CaNiOS (Pmmm)

This crystal was derived from CaCuOS (Pmmm; itself made from CaCuO2 by substitution) by replacing Cu by Ni.

How was it computed?
We optimised the atoms and lattice with plane-wave PBE in VASP, keeping the symmetry. We then ran SCAN (VASP) on the result. For comparison we relaxed it with the machine-learned potential MACE-MPA-0.

Computing times, on virtual CPUs of a shared server
Method | k-points | One run
PBE (VASP) | 9×9×8 | 3.6 min on 2 CPUs
SCAN (VASP) | 9×9×8 | 6.5 min on 8 CPUs
MACE-MPA-0 | n/a | under 1 s on 1 CPU
One run is the wall time to compute the 4-atom cell from scratch, at fixed geometry with those k-points, plus any analysis of its bands, orbitals and charges, which differs between methods.

A machine-learned potential finds that this structure, once disturbed, distorts and gains at least 230 meV per atom. The density of states is a broadened average over interpolated bands, and can be 20% or more from the value at the Fermi level itself. The formation energy's elemental references include the S8 molecule. The Fermi velocity is from interpolated bands, which at times puts it 10 to 20% too low. Bulk CaNiOS was computed with parallel spins. At its relaxed geometry under PBE, the lower of two antiparallel starts ends within 15 meV per magnetic atom, so the true order is left open.

Where are the atoms?
The crystal is orthorhombic (Pmmm). Its primitive cell in extended XYZ format, in Å:
4
Lattice="3.8526 0 0 0 3.7896 0 0 0 4.5949" pbc="T T T"
O 0 1.895 0
S 0 0 2.297
Ca 1.926 1.895 2.297
Ni 0 0 0

What does the calculation predict?
Property | PBE | MACE-MPA-0 | SCAN
Formation energy (eV/atom) | −1.209 | n/a | n/a
Spin moment per atom (μB) | 0.23 | n/a | 0.29
Volume per atom (Å³) | 16.77 | 17.02 | n/a
Density of states at E_F (states/eV per atom) | 0.56 | n/a | 0.20
Mean Fermi velocity (10⁵ m/s) | 3.5 | n/a | 5.4

It has no band gap in PBE, and the states at the Fermi level are mainly Ni d.

What is known of its stability?
At 0 K, MACE-MPA-0 finds it unstable, with imaginary vibration at the zone centre (down to 160i cm⁻¹).